Crystal record: LiBi6Se8 (R-3)

LiBi6Se8 was built from LiMo6Se8 (R-3) by replacing Mo by Bi.

The geometry is from PBEsol (VASP, 520 eV cutoff) under symmetry constraints. Values from the machine-learned potential PET-OMAD-S follow a separate relaxation.

Computing times, on virtual CPUs of a shared server
Method | k-points | One run
PBEsol (VASP) | 5×5×5 | 3.3 min on 8 CPUs
r2SCAN (VASP) | 5×5×5 | 4.3 min on 8 CPUs
PET-OMAD-S | n/a | under 1 s on 1 CPU
One run is the wall time to compute the 15-atom cell from scratch, at fixed geometry with those k-points, plus any analysis of its bands, orbitals and charges, which differs between methods.

An atom moved by 1.9 Å as the cell relaxed, so its bonds may not be those that it was built with. The cell's proportions changed by 69% as it relaxed. The density of states is a broadened average over interpolated bands, and can be 20% or more from the value at the Fermi level itself.

The crystal is trigonal, R-3 (No. 148, hexagonal axes), with a = 8.890 Å, c = 17.845 Å. Its sites are Li 3a (0, 0, 0); Se 6c (0, 0, 0.3272), 18f (0.2595, 0.2731, 0.0908); Bi 18f (0.3938, 0.0408, 0.0781).

At 0 K, PET-OMAD-S finds no imaginary vibration at the zone centre.

Formation energy (eV/atom): PBEsol gives −0.319, PET-OMAD-S gives −0.343
Volume per atom (Å³): PBEsol gives 27.14, PET-OMAD-S gives 26.94
Bulk modulus (GPa): PET-OMAD-S gives 37
Density of states within 0.4 eV of E_F (states/eV per atom): PBEsol gives 0.41

It has no band gap in PBEsol, and the states at the Fermi level are mainly Bi p and Se p. The tight-binding model GFN1-xTB disagrees on the bulk modulus, giving 63 GPa.